Crystal record: CaMgAu4In2 (R-3m)

The starting structure is a calculated one from the Alexandria database (agm004804033).

Structure relaxed by r2SCAN in our DFT code. Relaxed separately: PBEsol (our DFT code) and the machine-learned potential PET-OMat-S.

Computing times, on virtual CPUs of a shared AMD EPYC server
Method | k-points | One run
r2SCAN (our DFT code) | 9×9×9 | 1.9 min on 1 CPU
r2SCAN (VASP) | 9×9×9 | not given
PBEsol (our DFT code) | 9×9×9 | 69 s on 1 CPU
r2SCAN+SOC (our DFT code) | 9×9×9 | 2.4 min on 2 CPUs
HSE06 (our DFT code) | 9×9×9 | 63 s on 16 CPUs
PET-OMat-S | n/a | under 1 s on 1 CPU
One run is the wall time to compute the 8-atom cell from scratch, at fixed geometry with those k-points, plus any analysis of its bands, orbitals and charges, which differs between methods.

The density of states is a broadened average over interpolated bands, and can be 20% or more from the value at the Fermi level itself.

data_CaMgAu4In2
_symmetry_space_group_name_H-M 'R-3m'
_symmetry_Int_Tables_number 166
_cell_length_a 4.746
_cell_length_b 4.746
_cell_length_c 24.954
_cell_angle_alpha 90
_cell_angle_beta 90
_cell_angle_gamma 120
loop_
_atom_site_label
_atom_site_fract_x
_atom_site_fract_y
_atom_site_fract_z
Mg1 0 0 0.5
Ca1 0 0 0
In1 0 0 0.2497
Au1 0 0 0.1332
Au2 0 0 0.3898

At 0 K, PBEsol finds no imaginary vibration at the zone centre, though PET-OMat-S finds a vibration that is very soft or unstable.

Property | r2SCAN | PBEsol | PET-OMat-S
Formation energy (eV/atom) | −0.531 | −0.499 | −0.513
Volume per atom (Å³) | 20.29 | 19.59 | 20.79
Bulk modulus (GPa) | n/a | 81 | 61
Density of states at E_F (states/eV per atom) | 0.29 | 0.30 | n/a
Shear modulus (GPa) | n/a | 20 | 16
Debye temperature from elasticity (K) | n/a | 165 | 150
Highest phonon at Γ (cm⁻¹) | n/a | 248 | 231

It has no band gap in r2SCAN. It has none in HSE06 either.